Relaxed structures: CaZrO3

In CaZrO3, every Ca atom was replaced by Mg, Cd or Pb. Each began in the structure of CaZrO3, and the atoms and the lattice relaxed within its symmetry.

CaZrO3 (R-3c), unstable to distortion according to a learned potential, relaxed in PBEsol (VASP):
{"group": "R-3c", "cell": {"a": 5.687, "c": 13.945}, "sites": [["Ca", "6a", 0, 0, 0.25], ["O", "18e", 0, 0.4025, 0.75], ["Zr", "6b", 0, 0, 0]]}

CaZrO3 (R-3c), unstable to distortion according to a learned potential, relaxed in N12 (VASP):
{"group": "R-3c", "cell": {"a": 5.656, "c": 13.908}, "sites": [["Ca", "6a", 0, 0, 0.25], ["O", "18e", 0, 0.4021, 0.75], ["Zr", "6b", 0, 0, 0]]}

MgZrO3 (R-3c), unstable to distortion according to a learned potential, relaxed in HSE06 (VASP):
{"group": "R-3c", "cell": {"a": 5.389, "c": 14.282}, "sites": [["Mg", "6a", 0, 0, 0.25], ["O", "18e", 0, 0.3616, 0.25], ["Zr", "6b", 0, 0, 0]]}

MgZrO3 (R-3c), unstable to distortion according to a learned potential, relaxed in PBEsol (VASP):
{"group": "R-3c", "cell": {"a": 5.4, "c": 14.21}, "sites": [["Mg", "6a", 0, 0, 0.25], ["O", "18e", 0, 0.3624, 0.75], ["Zr", "6b", 0, 0, 0]]}

MgZrO3 (R-3c), unstable to distortion according to a learned potential, relaxed in N12 (VASP):
{"group": "R-3c", "cell": {"a": 5.355, "c": 14.178}, "sites": [["Mg", "6a", 0, 0, 0.25], ["O", "18e", 0, 0.3601, 0.25], ["Zr", "6b", 0, 0, 0]]}

CdZrO3 (R-3c), unstable to distortion according to a learned potential, relaxed in PBEsol (VASP):
{"group": "R-3c", "cell": {"a": 5.588, "c": 14.277}, "sites": [["Cd", "6a", 0, 0, 0.25], ["O", "18e", 0, 0.3896, 0.25], ["Zr", "6b", 0, 0, 0]]}

CdZrO3 (R-3c), unstable to distortion according to a learned potential, relaxed in r2SCAN (VASP):
{"group": "R-3c", "cell": {"a": 5.615, "c": 14.306}, "sites": [["Cd", "6a", 0, 0, 0.25], ["O", "18e", 0, 0.3903, 0.25], ["Zr", "6b", 0, 0, 0]]}

CdZrO3 (R-3c), unstable to distortion according to a learned potential, relaxed in N12 (VASP):
{"group": "R-3c", "cell": {"a": 5.568, "c": 14.231}, "sites": [["Cd", "6a", 0, 0, 0.25], ["O", "18e", 0, 0.3906, 0.75], ["Zr", "6b", 0, 0, 0]]}

PbZrO3 (R-3c), unstable to distortion according to a learned potential, relaxed in HSE06 (VASP):
{"group": "R-3c", "cell": {"a": 5.851, "c": 14.246}, "sites": [["O", "18e", 0, 0.4363, 0.25], ["Pb", "6a", 0, 0, 0.25], ["Zr", "6b", 0, 0, 0]]}

PbZrO3 (R-3c), unstable to distortion according to a learned potential, relaxed in PBEsol (VASP):
{"group": "R-3c", "cell": {"a": 5.845, "c": 14.163}, "sites": [["O", "18e", 0, 0.433, 0.25], ["Pb", "6a", 0, 0, 0.25], ["Zr", "6b", 0, 0, 0]]}

PbZrO3 (R-3c), unstable to distortion according to a learned potential, relaxed in r2SCAN (VASP):
{"group": "R-3c", "cell": {"a": 5.868, "c": 14.263}, "sites": [["O", "18e", 0, 0.435, 0.25], ["Pb", "6a", 0, 0, 0.25], ["Zr", "6b", 0, 0, 0]]}

PbZrO3 (R-3c), unstable to distortion according to a learned potential, relaxed in N12 (VASP):
{"group": "R-3c", "cell": {"a": 5.823, "c": 14.162}, "sites": [["O", "18e", 0, 0.4369, 0.25], ["Pb", "6a", 0, 0, 0.25], ["Zr", "6b", 0, 0, 0]]}

PbZrO3 (R-3c), held on the lattice of CaZrO3, relaxed in HSE06 (VASP):
{"group": "R-3c", "cell": {"a": 5.699, "c": 14.007}, "sites": [["O", "18e", 0, 0.4326, 0.75], ["Pb", "6a", 0, 0, 0.25], ["Zr", "6b", 0, 0, 0]]}

PbZrO3 (R-3c), held on the lattice of CaZrO3, relaxed in PBEsol (VASP):
{"group": "R-3c", "cell": {"a": 5.687, "c": 13.945}, "sites": [["O", "18e", 0, 0.4298, 0.75], ["Pb", "6a", 0, 0, 0.25], ["Zr", "6b", 0, 0, 0]]}

PbZrO3 (R-3c), held on the lattice of CaZrO3, relaxed in r2SCAN (VASP):
{"group": "R-3c", "cell": {"a": 5.717, "c": 14.0}, "sites": [["O", "18e", 0, 0.4314, 0.25], ["Pb", "6a", 0, 0, 0.25], ["Zr", "6b", 0, 0, 0]]}

PbZrO3 (R-3c), held on the lattice of CaZrO3, relaxed in N12 (VASP):
{"group": "R-3c", "cell": {"a": 5.656, "c": 13.908}, "sites": [["O", "18e", 0, 0.4328, 0.75], ["Pb", "6a", 0, 0, 0.25], ["Zr", "6b", 0, 0, 0]]}
